Relaxed structures: Rb3Mn2Br7

One point defect at a time was put into Rb3Mn2Br7: Mn vacancy; Br vacancy (site 1 of 3); Rb vacancy (12-fold site). The perfect cell has 24 atoms. Its lattice was held, and the atoms relaxed.

Rb3Mn2Br7 (I4/mmm), spin-polarized, not the ground state, relaxed in r2SCAN:
{"group": "I4/mmm", "cell": {"a": 5.356, "c": 27.541}, "sites": [["Br", "2b", 0, 0, 0.5], ["Br", "4e", 0, 0, 0.3053], ["Br", "8g", 0, 0.5, 0.095], ["Mn", "4e", 0, 0, 0.4007], ["Rb", "2a", 0, 0, 0], ["Rb", "4e", 0, 0, 0.1804]]}

Rb3Mn2Br7 (I4/mmm), spin-polarized, not the ground state, relaxed in PBEsol:
{"group": "I4/mmm", "cell": {"a": 5.282, "c": 27.156}, "sites": [["Br", "2b", 0, 0, 0.5], ["Br", "4e", 0, 0, 0.3056], ["Br", "8g", 0, 0.5, 0.0948], ["Mn", "4e", 0, 0, 0.4007], ["Rb", "2a", 0, 0, 0], ["Rb", "4e", 0, 0, 0.18]]}

Rb3Mn2Br7 (I4/mmm), spin-polarized, not the ground state, relaxed in r2SCAN+rVV10:
{"group": "I4/mmm", "cell": {"a": 5.303, "c": 27.328}, "sites": [["Br", "2b", 0, 0, 0.5], ["Br", "4e", 0, 0, 0.3044], ["Br", "8g", 0, 0.5, 0.0949], ["Mn", "4e", 0, 0, 0.4003], ["Rb", "2a", 0, 0, 0], ["Rb", "4e", 0, 0, 0.1804]]}

A neutral Mn vacancy in Rb3Mn2Br7 (I4/mmm), 24-atom cell, spin-polarized, not the ground state, relaxed in r2SCAN:
23
Lattice="-5.3561 5.3561 0 -5.3561 -5.3561 0 2.678 2.678 13.7704" pbc="T T T"
Br -2.678 -2.678 0.236
Br -2.678 2.678 0.187
Br -5.35 -2.681 2.655
Mn -2.678 -2.678 2.732
Br -8.037 0.006 2.655
Br -2.675 -0.006 2.655
Br -5.362 2.681 2.655
Mn -2.678 2.678 2.666
Rb -5.356 0 5.012
Rb 0 0 4.983
Br -2.678 2.678 5.207
Br -2.678 -2.678 5.252
Br -5.356 0 8.254
Br 0 0 8.342
Rb -2.678 -2.678 8.827
Rb -2.678 2.678 8.81
Mn 0 0 10.992
Br -2.451 0.001 11.188
Br -0.001 2.451 11.188
Br -5.355 2.905 11.188
Br -2.905 5.355 11.188
Rb -2.678 -2.678 13.668
Rb -2.678 2.678 13.669

A neutral Mn vacancy in Rb3Mn2Br7 (I4/mmm), 24-atom cell, spin-polarized, not the ground state, relaxed in PBEsol:
23
Lattice="-5.2824 5.2824 0 -5.2824 -5.2824 0 2.6412 2.6412 13.5779" pbc="T T T"
Br -2.641 -2.641 0.225
Br -2.641 2.641 0.175
Br -5.276 -2.644 2.608
Br -7.927 0.007 2.608
Br -2.638 -0.007 2.608
Br -5.289 2.644 2.608
Mn -2.641 2.641 2.62
Mn -2.641 -2.641 2.681
Rb -5.282 0 4.944
Rb 0 0 4.903
Br -2.641 2.641 5.123
Br -2.641 -2.641 5.16
Br -5.282 0 8.156
Br 0 0 8.245
Rb -2.641 -2.641 8.711
Rb -2.641 2.641 8.694
Mn 0 0 10.841
Br -2.416 0.001 11.041
Br -0.001 2.416 11.041
Br -5.282 2.866 11.041
Br -2.866 5.282 11.041
Rb -2.641 -2.641 13.488
Rb -2.641 2.641 13.49

A neutral Mn vacancy in Rb3Mn2Br7 (I4/mmm), 24-atom cell, spin-polarized, not the ground state, relaxed in r2SCAN+rVV10:
23
Lattice="-5.3028 5.3028 0 -5.3028 -5.3028 0 2.6514 2.6514 13.664" pbc="T T T"
Br -2.651 2.651 0.149
Br -2.651 -2.651 0.201
Br -5.296 -2.654 2.618
Br -7.957 0.006 2.618
Br -2.649 -0.006 2.618
Br -5.309 2.654 2.618
Mn -2.651 2.651 2.632
Mn -2.651 -2.651 2.709
Rb -5.303 0 4.979
Rb 0 0 4.952
Br -2.651 -2.651 5.232
Br -2.651 2.651 5.183
Br -5.303 0 8.213
Br 0 0 8.288
Rb -2.651 2.651 8.742
Rb -2.651 -2.651 8.762
Mn 0 0 10.934
Br -2.452 0.001 11.11
Br -0.001 2.452 11.11
Br -5.302 2.851 11.11
Br -2.851 5.302 11.11
Rb -2.651 -2.651 13.564
Rb -2.651 2.651 13.566

A neutral Br vacancy (site 1 of 3) in Rb3Mn2Br7 (I4/mmm), 24-atom cell, spin-polarized, not the ground state, relaxed in r2SCAN:
{"group": "Cmmm", "cell": {"a": 7.575, "b": 27.541, "c": 7.575}, "sites": [["Br", "2b", 0, 0.5, 0], ["Br", "4i", 0, 0.3083, 0], ["Br", "4j", 0, 0.2024, 0.5], ["Br", "16r", 0.2419, 0.09, 0.2569], ["Mn", "4i", 0, 0.4031, 0], ["Mn", "4j", 0, 0.1107, 0.5], ["Rb", "2a", 0, 0, 0], ["Rb", "2c", 0, 0.5, 0.5], ["Rb", "4i", 0, 0.1788, 0], ["Rb", "4j", 0, 0.3257, 0.5]]}

A neutral Br vacancy (site 1 of 3) in Rb3Mn2Br7 (I4/mmm), 24-atom cell, spin-polarized, not the ground state, relaxed in PBEsol:
{"group": "Cmmm", "cell": {"a": 7.47, "b": 27.156, "c": 7.47}, "sites": [["Br", "2b", 0, 0.5, 0], ["Br", "4i", 0, 0.3091, 0], ["Br", "4j", 0, 0.2025, 0.5], ["Br", "16r", 0.2417, 0.0899, 0.257], ["Mn", "4i", 0, 0.4031, 0], ["Mn", "4j", 0, 0.111, 0.5], ["Rb", "2a", 0, 0, 0], ["Rb", "2c", 0, 0.5, 0.5], ["Rb", "4i", 0, 0.1781, 0], ["Rb", "4j", 0, 0.3263, 0.5]]}

A neutral Br vacancy (site 1 of 3) in Rb3Mn2Br7 (I4/mmm), 24-atom cell, spin-polarized, not the ground state, relaxed in r2SCAN+rVV10:
{"group": "Cmmm", "cell": {"a": 7.499, "b": 27.328, "c": 7.499}, "sites": [["Br", "2b", 0, 0.5, 0], ["Br", "4i", 0, 0.3072, 0], ["Br", "4j", 0, 0.203, 0.5], ["Br", "16r", 0.2423, 0.0897, 0.2564], ["Mn", "4i", 0, 0.4026, 0], ["Mn", "4j", 0, 0.1107, 0.5], ["Rb", "2a", 0, 0, 0], ["Rb", "2c", 0, 0.5, 0.5], ["Rb", "4i", 0, 0.1789, 0], ["Rb", "4j", 0, 0.3257, 0.5]]}

A neutral Rb vacancy (12-fold site) in Rb3Mn2Br7 (I4/mmm), 24-atom cell, spin-polarized, not the ground state, relaxed in r2SCAN:
{"group": "Cmmm", "cell": {"a": 7.575, "b": 27.541, "c": 7.575}, "sites": [["Br", "2b", 0, 0.5, 0], ["Br", "2d", 0, 0, 0.5], ["Br", "4i", 0, 0.309, 0], ["Br", "4j", 0, 0.1908, 0.5], ["Br", "16r", 0.2475, 0.4055, 0.2525], ["Mn", "4i", 0, 0.4043, 0], ["Mn", "4j", 0, 0.0956, 0.5], ["Rb", "2c", 0, 0.5, 0.5], ["Rb", "4i", 0, 0.1772, 0], ["Rb", "4j", 0, 0.3202, 0.5]]}

A neutral Rb vacancy (12-fold site) in Rb3Mn2Br7 (I4/mmm), 24-atom cell, spin-polarized, not the ground state, relaxed in PBEsol:
{"group": "Cmmm", "cell": {"a": 7.47, "b": 27.156, "c": 7.47}, "sites": [["Br", "2b", 0, 0.5, 0], ["Br", "2d", 0, 0, 0.5], ["Br", "4i", 0, 0.3098, 0], ["Br", "4j", 0, 0.1901, 0.5], ["Br", "16r", 0.2476, 0.406, 0.2524], ["Mn", "4i", 0, 0.4045, 0], ["Mn", "4j", 0, 0.0954, 0.5], ["Rb", "2c", 0, 0.5, 0.5], ["Rb", "4i", 0, 0.1762, 0], ["Rb", "4j", 0, 0.3212, 0.5]]}

A neutral Rb vacancy (12-fold site) in Rb3Mn2Br7 (I4/mmm), 24-atom cell, spin-polarized, not the ground state, relaxed in r2SCAN+rVV10:
{"group": "Cmmm", "cell": {"a": 7.499, "b": 27.328, "c": 7.499}, "sites": [["Br", "2b", 0, 0.5, 0], ["Br", "2d", 0, 0, 0.5], ["Br", "4i", 0, 0.3077, 0], ["Br", "4j", 0, 0.192, 0.5], ["Br", "16r", 0.2479, 0.4054, 0.2521], ["Mn", "4i", 0, 0.4038, 0], ["Mn", "4j", 0, 0.0961, 0.5], ["Rb", "2c", 0, 0.5, 0.5], ["Rb", "4i", 0, 0.1781, 0], ["Rb", "4j", 0, 0.3198, 0.5]]}
